Relaxed structures: Mg2CaCl6

Sheets with different numbers of layers were taken from layered Mg2CaCl6, stacked as in the bulk. Each sheet stands free in vacuum, and its atoms and in-plane lattice relaxed.

Mg2CaCl6 (C2/m), relaxed in r2SCAN+D3(BJ) (VASP):
{"group": "C2/m", "cell": {"a": 19.183, "b": 3.753, "c": 6.174, "beta": 106.39}, "sites": [["Ca", "2a", 0, 0, 0], ["Cl", "4i", 0.0929, 0, 0.4286], ["Cl", "4i", 0.0941, 0.5, 0.9455], ["Cl", "4i", 0.2476, 0, 0.2654], ["Mg", "4i", 0.1704, 0.5, 0.3454]]}

A sheet of Mg2CaCl6 (C2/m), 1 layer, relaxed in r2SCAN+D3(BJ) (VASP):
9
Lattice="9.9905 0.0022 0 -0.7021 3.6769 0 0 0 15.8254" pbc="T T F"
Cl 0.934 2.084 6.476
Cl 6.976 3.238 6.522
Cl 4.297 0.82 6.568
Ca 0 0 7.913
Mg 6.347 1.212 7.905
Mg 2.942 2.467 7.92
Cl 2.312 0.441 9.303
Cl 8.355 1.595 9.349
Cl 4.991 2.859 9.257

A sheet of Mg2CaCl6 (C2/m), 1 layer, relaxed in PBE+D3(BJ) (GPAW):
9
Lattice="9.9953 0.0007 0 -0.703 3.6815 0 0 0 15.8254" pbc="T T F"
Cl 0.925 2.084 6.465
Cl 6.984 3.241 6.512
Cl 4.298 0.821 6.554
Ca 0 0 7.913
Mg 6.352 1.213 7.906
Mg 2.941 2.469 7.919
Cl 2.308 0.441 9.313
Cl 4.995 2.862 9.272
Cl 8.367 1.598 9.36

A sheet of Mg2CaCl6 (C2/m), 2 layers, relaxed in r2SCAN+D3(BJ) (VASP):
18
Lattice="9.9955 0.0017 0 -0.7026 3.6796 0 0 0 21.6285" pbc="T T F"
Cl 0.944 2.087 6.459
Cl 6.983 3.24 6.491
Cl 4.299 0.821 6.55
Ca 0.003 0.001 7.887
Mg 6.356 1.214 7.874
Mg 2.95 2.47 7.904
Cl 5.005 2.862 9.227
Cl 2.314 0.442 9.285
Cl 8.361 1.596 9.306
Cl 3.075 2.494 12.322
Cl 9.121 3.649 12.344
Cl 6.431 1.228 12.402
Ca 2.14 0.409 13.741
Mg 8.486 1.62 13.724
Mg 5.08 2.877 13.755
Cl 4.452 0.85 15.138
Cl 7.137 3.27 15.078
Cl 0.496 2.002 15.169

A sheet of Mg2CaCl6 (C2/m), 2 layers, relaxed in PBE+D3(BJ) (GPAW):
18
Lattice="9.9995 0.0002 0 -0.7034 3.684 0 0 0 21.6285" pbc="T T F"
Cl 0.934 2.087 6.446
Cl 4.297 0.821 6.528
Cl 6.993 3.244 6.473
Ca 0.002 0 7.885
Mg 6.359 1.214 7.865
Mg 2.948 2.472 7.898
Cl 5.008 2.865 9.23
Cl 2.31 0.441 9.288
Cl 8.369 1.598 9.31
Cl 3.07 2.495 12.319
Cl 9.13 3.652 12.34
Cl 6.432 1.228 12.399
Ca 2.142 0.409 13.743
Mg 8.492 1.621 13.731
Mg 5.08 2.879 13.764
Cl 7.142 3.273 15.1
Cl 4.447 0.849 15.156
Cl 0.507 2.006 15.183
